Relaxed structures: SrHfSb2Te2

In SrHfSb2Te2, one Sb atom in 8 was replaced by In or Sn. All runs used one cell of 24 atoms, in which the atoms and the lattice relaxed.

In substituting for Sb in SrHfSb2Te2 (P4mm), 1 in 8, relaxed in r2SCAN (VASP):
{"group": "Imm2", "cell": {"a": 8.439, "b": 8.708, "c": 18.849}, "sites": [["Hf", "4d", 0, 0.2585, 0.1177], ["Hf", "4d", 0, 0.2894, 0.6119], ["In", "2a", 0, 0, 0.7073], ["Sb", "2a", 0, 0, 0.2395], ["Sb", "2b", 0, 0.5, 0.2378], ["Sb", "2b", 0, 0.5, 0.7415], ["Sb", "8e", 0.2451, 0.2488, 0.7373], ["Sr", "4c", 0.2481, 0.5, 0.3906], ["Sr", "4c", 0.2489, 0, 0.3914], ["Te", "4c", 0.2442, 0, 0.0676], ["Te", "4c", 0.2487, 0.5, 0.0711], ["Te", "4d", 0, 0.2515, 0.4555], ["Te", "4d", 0, 0.2521, 0.9563]]}

In substituting for Sb in SrHfSb2Te2 (P4mm), 1 in 8, relaxed in PBE (VASP):
{"group": "Imm2", "cell": {"a": 8.457, "b": 8.731, "c": 18.915}, "sites": [["Hf", "4d", 0, 0.2123, 0.6121], ["Hf", "4d", 0, 0.2427, 0.1177], ["In", "2b", 0, 0.5, 0.7088], ["Sb", "2a", 0, 0, 0.2376], ["Sb", "2a", 0, 0, 0.7412], ["Sb", "2b", 0, 0.5, 0.2391], ["Sb", "8e", 0.2457, 0.251, 0.7374], ["Sr", "4c", 0.2483, 0, 0.3902], ["Sr", "4c", 0.2488, 0.5, 0.3911], ["Te", "4c", 0.2433, 0.5, 0.0671], ["Te", "4c", 0.2499, 0.5, 0.5707], ["Te", "4d", 0, 0.2473, 0.957], ["Te", "4d", 0, 0.2481, 0.4558]]}

Sn substituting for Sb in SrHfSb2Te2 (P4mm), 1 in 8, relaxed in r2SCAN (VASP):
{"group": "Imm2", "cell": {"a": 8.471, "b": 8.523, "c": 18.981}, "sites": [["Hf", "4d", 0, 0.2509, 0.6149], ["Hf", "4d", 0, 0.255, 0.1138], ["Sb", "2a", 0, 0, 0.7373], ["Sb", "2b", 0, 0.5, 0.2373], ["Sb", "2b", 0, 0.5, 0.7362], ["Sb", "8e", 0.2478, 0.2489, 0.2362], ["Sn", "2a", 0, 0, 0.2379], ["Sr", "4c", 0.2498, 0.5, 0.3889], ["Sr", "4c", 0.2499, 0, 0.3898], ["Te", "4c", 0.2499, 0, 0.5661], ["Te", "4c", 0.2499, 0, 0.0674], ["Te", "4d", 0, 0.2491, 0.9558], ["Te", "4d", 0, 0.2517, 0.4566]]}

Sn substituting for Sb in SrHfSb2Te2 (P4mm), 1 in 8, relaxed in PBE (VASP):
{"group": "Imm2", "cell": {"a": 8.487, "b": 8.566, "c": 19.044}, "sites": [["Hf", "4d", 0, 0.2447, 0.614], ["Hf", "4d", 0, 0.2484, 0.1148], ["Sb", "2a", 0, 0, 0.2357], ["Sb", "2a", 0, 0, 0.7368], ["Sb", "2b", 0, 0.5, 0.2366], ["Sb", "8e", 0.248, 0.251, 0.7361], ["Sn", "2b", 0, 0.5, 0.7382], ["Sr", "4c", 0.2497, 0, 0.8889], ["Sr", "4c", 0.25, 0.5, 0.8899], ["Te", "4c", 0.2494, 0.5, 0.5667], ["Te", "4c", 0.2498, 0.5, 0.0659], ["Te", "4d", 0, 0.2483, 0.9572], ["Te", "4d", 0, 0.2509, 0.4567]]}
